Relaxed structures: SrSn2Sb2

In SrSn2Sb2, every Sn atom was replaced by Ge or Pb. Each began in the structure of SrSn2Sb2, and the atoms and the lattice relaxed within its symmetry.

SrSn2Sb2 (R-3m), relaxed in r2SCAN (VASP):
{"group": "R-3m", "cell": {"a": 4.502, "c": 28.034}, "sites": [["Sb", "6c", 0, 0, 0.4094], ["Sn", "6c", 0, 0, 0.2055], ["Sr", "3a", 0, 0, 0]]}

SrSn2Sb2 (R-3m), relaxed in PBEsol (GPAW):
{"group": "R-3m", "cell": {"a": 4.456, "c": 27.341}, "sites": [["Sb", "6c", 0, 0, 0.4098], ["Sn", "6c", 0, 0, 0.204], ["Sr", "3a", 0, 0, 0]]}

SrSn2Sb2 (R-3m), relaxed in rev-vdW-DF2 (VASP):
{"group": "R-3m", "cell": {"a": 4.511, "c": 27.755}, "sites": [["Sb", "6c", 0, 0, 0.4084], ["Sn", "6c", 0, 0, 0.2053], ["Sr", "3a", 0, 0, 0]]}

SrSn2Sb2 (R-3m), relaxed in LAK (VASP):
{"group": "R-3m", "cell": {"a": 4.581, "c": 29.733}, "sites": [["Sb", "6c", 0, 0, 0.4062], ["Sn", "6c", 0, 0, 0.2108], ["Sr", "3a", 0, 0, 0]]}

SrSn2Sb2 (R-3m), relaxed in mBEEF (VASP):
{"group": "R-3m", "cell": {"a": 4.485, "c": 27.897}, "sites": [["Sb", "6c", 0, 0, 0.4108], ["Sn", "6c", 0, 0, 0.2045], ["Sr", "3a", 0, 0, 0]]}

SrSn2Sb2 (R-3m), relaxed in LDA (SIESTA):
{"group": "R-3m", "cell": {"a": 4.433, "c": 27.124}, "sites": [["Sb", "6c", 0, 0, 0.4088], ["Sn", "6c", 0, 0, 0.2043], ["Sr", "3a", 0, 0, 0]]}

SrGe2Sb2 (R-3m), relaxed in PBEsol (GPAW):
{"group": "R-3m", "cell": {"a": 4.247, "c": 26.307}, "sites": [["Ge", "6c", 0, 0, 0.2003], ["Sb", "6c", 0, 0, 0.4174], ["Sr", "3a", 0, 0, 0]]}

SrGe2Sb2 (R-3m), relaxed in rev-vdW-DF2 (VASP):
{"group": "R-3m", "cell": {"a": 4.302, "c": 26.709}, "sites": [["Ge", "6c", 0, 0, 0.2021], ["Sb", "6c", 0, 0, 0.4158], ["Sr", "3a", 0, 0, 0]]}

SrGe2Sb2 (R-3m), relaxed in mBEEF (VASP):
{"group": "R-3m", "cell": {"a": 4.253, "c": 26.86}, "sites": [["Ge", "6c", 0, 0, 0.1992], ["Sb", "6c", 0, 0, 0.4189], ["Sr", "3a", 0, 0, 0]]}

SrGe2Sb2 (R-3m), relaxed in LDA (SIESTA):
{"group": "R-3m", "cell": {"a": 4.237, "c": 26.116}, "sites": [["Ge", "6c", 0, 0, 0.2011], ["Sb", "6c", 0, 0, 0.416], ["Sr", "3a", 0, 0, 0]]}

SrPb2Sb2 (R-3m), relaxed in PBEsol (GPAW):
{"group": "R-3m", "cell": {"a": 4.556, "c": 28.024}, "sites": [["Pb", "6c", 0, 0, 0.2086], ["Sb", "6c", 0, 0, 0.4052], ["Sr", "3a", 0, 0, 0]]}

SrPb2Sb2 (R-3m), relaxed in rev-vdW-DF2 (VASP):
{"group": "R-3m", "cell": {"a": 4.607, "c": 28.427}, "sites": [["Pb", "6c", 0, 0, 0.2095], ["Sb", "6c", 0, 0, 0.404], ["Sr", "3a", 0, 0, 0]]}

SrPb2Sb2 (R-3m), relaxed in LAK (VASP):
{"group": "R-3m", "cell": {"a": 4.674, "c": 30.759}, "sites": [["Pb", "6c", 0, 0, 0.2153], ["Sb", "6c", 0, 0, 0.4015], ["Sr", "3a", 0, 0, 0]]}

SrPb2Sb2 (R-3m), relaxed in mBEEF (VASP):
{"group": "R-3m", "cell": {"a": 4.57, "c": 29.331}, "sites": [["Pb", "6c", 0, 0, 0.2114], ["Sb", "6c", 0, 0, 0.4051], ["Sr", "3a", 0, 0, 0]]}

SrPb2Sb2 (R-3m), relaxed in LDA (SIESTA):
{"group": "R-3m", "cell": {"a": 4.531, "c": 27.634}, "sites": [["Pb", "6c", 0, 0, 0.2082], ["Sb", "6c", 0, 0, 0.4045], ["Sr", "3a", 0, 0, 0]]}

SrGe2Sb2 (R-3m), held on the lattice of SrSn2Sb2, relaxed in r2SCAN (VASP):
{"group": "R-3m", "cell": {"a": 4.502, "c": 28.036}, "sites": [["Ge", "6c", 0, 0, 0.2082], ["Sb", "6c", 0, 0, 0.4137], ["Sr", "3a", 0, 0, 0]]}

SrGe2Sb2 (R-3m), held on the lattice of SrSn2Sb2, relaxed in PBEsol (GPAW):
{"group": "R-3m", "cell": {"a": 4.456, "c": 27.335}, "sites": [["Ge", "6c", 0, 0, 0.204], ["Sb", "6c", 0, 0, 0.4163], ["Sr", "3a", 0, 0, 0]]}

SrGe2Sb2 (R-3m), held on the lattice of SrSn2Sb2, relaxed in rev-vdW-DF2 (VASP):
{"group": "R-3m", "cell": {"a": 4.511, "c": 27.757}, "sites": [["Ge", "6c", 0, 0, 0.2067], ["Sb", "6c", 0, 0, 0.4138], ["Sr", "3a", 0, 0, 0]]}

SrGe2Sb2 (R-3m), held on the lattice of SrSn2Sb2, relaxed in mBEEF (VASP):
{"group": "R-3m", "cell": {"a": 4.485, "c": 27.891}, "sites": [["Ge", "6c", 0, 0, 0.2086], ["Sb", "6c", 0, 0, 0.4143], ["Sr", "3a", 0, 0, 0]]}

SrGe2Sb2 (R-3m), held on the lattice of SrSn2Sb2, relaxed in LDA (SIESTA):
{"group": "R-3m", "cell": {"a": 4.433, "c": 27.125}, "sites": [["Ge", "6c", 0, 0, 0.2047], ["Sb", "6c", 0, 0, 0.4149], ["Sr", "3a", 0, 0, 0]]}
